Relaxed structures: K2AgCuF6

One point defect at a time was put into K2AgCuF6: Cu interstitial; He interstitial. The perfect cell has 30 atoms. Its lattice was held, and the atoms relaxed.

A neutral Cu interstitial in K2AgCuF6 (I4/mmm), 30-atom cell, relaxed in r2SCAN:
31
Lattice="4.1592 0 4.1592 4.1592 0 -4.1592 0 12.4776 -4.1592" pbc="T T T"
F 3.475 8.161 -6.001
F 4.253 2.228 -4.163
Cu 4.15 4.138 -4.161
F 3.995 6.121 -4.16
Cu 3.139 7.866 -4.163
F 1.687 9.154 -4.164
F 4.225 10.633 -4.16
Ag 0.05 12.43 -4.158
Ag 5.411 8.85 -4.145
F 3.465 8.162 -2.322
F 4.148 4.158 -2.184
K 2.25 10.776 -2.213
K 2.113 2.11 -2.075
K 6.274 2.109 -2.085
K 6.21 5.837 -2.136
F 4.255 0.05 -1.986
K 2.049 5.841 -2.026
K 6.417 10.781 -1.943
F 2.249 0.069 0.002
Cu 4.24 0.108 0.002
F 6.195 0.115 0.002
F 4.17 1.995 0.004
F 6.364 4.025 -0.001
F 1.959 4.173 -0.002
Ag 4.176 4.287 -0.002
F 5.152 6.659 -0.003
F 2.582 7.188 -0.001
Cu 4.16 8.274 -0.001
F 3.404 10.029 0.002
F 4.254 0.043 1.989
F 4.148 4.16 2.181

A neutral Cu interstitial in K2AgCuF6 (I4/mmm), 30-atom cell, relaxed in PBEsol:
31
Lattice="4.1558 0 4.1557 4.1558 0 -4.1557 0 12.467 -4.1557" pbc="T T T"
F 3.459 8.14 -5.996
F 4.3 2.225 -4.157
Cu 4.162 4.135 -4.156
F 3.985 6.105 -4.156
Cu 3.164 7.865 -4.154
Ag 5.409 8.889 -4.155
F 1.683 9.11 -4.152
F 4.223 10.625 -4.157
Ag 0.041 12.433 -4.156
F 3.471 8.141 -2.314
F 4.158 4.154 -2.175
K 2.272 10.756 -2.227
K 2.114 2.109 -2.067
K 6.269 2.11 -2.089
K 6.212 5.85 -2.125
F 4.248 0.046 -1.99
K 2.057 5.848 -2.032
K 6.428 10.754 -1.925
F 2.232 0.046 0.001
Cu 4.232 0.114 0
F 6.192 0.145 -0.001
F 4.132 2.004 0.001
F 6.366 3.989 0
F 1.984 4.199 -0.001
Ag 4.191 4.266 0
F 5.056 6.591 0
F 2.512 7.221 -0.002
Cu 4.134 8.26 -0.002
F 3.428 10.051 0
F 4.25 0.044 1.99
F 4.157 4.156 2.174

A neutral He interstitial in K2AgCuF6 (I4/mmm), 30-atom cell, relaxed in r2SCAN:
{"group": "C2/m", "cell": {"a": 8.318, "b": 8.318, "c": 13.153, "beta": 108.43}, "sites": [["Ag", "2a", 0, 0, 0], ["Ag", "4i", 0.1761, 0.5, 0.3327], ["Cu", "2b", 0, 0.5, 0], ["Cu", "4i", 0.1732, 0, 0.3299], ["F", "4g", 0, 0.2636, 0], ["F", "4i", 0.0677, 0, 0.6825], ["F", "4i", 0.0742, 0.5, 0.1528], ["F", "4i", 0.09, 0.5, 0.6685], ["F", "4i", 0.1023, 0, 0.1759], ["F", "4i", 0.2372, 0.5, 0.0029], ["F", "4i", 0.2405, 0.5, 0.5147], ["F", "8j", 0.1745, 0.2366, 0.3318], ["He", "2c", 0, 0, 0.5], ["K", "4h", 0, 0.2796, 0.5], ["K", "8j", 0.1624, 0.2505, 0.8345]]}

A neutral He interstitial in K2AgCuF6 (I4/mmm), 30-atom cell, relaxed in PBEsol:
{"group": "C2/m", "cell": {"a": 8.312, "b": 8.311, "c": 13.141, "beta": 108.44}, "sites": [["Ag", "2a", 0, 0, 0], ["Ag", "4i", 0.1576, 0.5, 0.3325], ["Cu", "2b", 0, 0.5, 0], ["Cu", "4i", 0.1578, 0, 0.3301], ["F", "4g", 0, 0.2634, 0], ["F", "4i", 0.0728, 0, 0.1744], ["F", "4i", 0.0778, 0, 0.6679], ["F", "4i", 0.0805, 0.5, 0.1543], ["F", "4i", 0.1136, 0.5, 0.6832], ["F", "4i", 0.2264, 0, 0.4873], ["F", "4i", 0.2346, 0.5, 0.9963], ["F", "8j", 0.1582, 0.2369, 0.3319], ["He", "2d", 0, 0.5, 0.5], ["K", "4h", 0, 0.2192, 0.5], ["K", "8j", 0.1715, 0.2496, 0.8344]]}
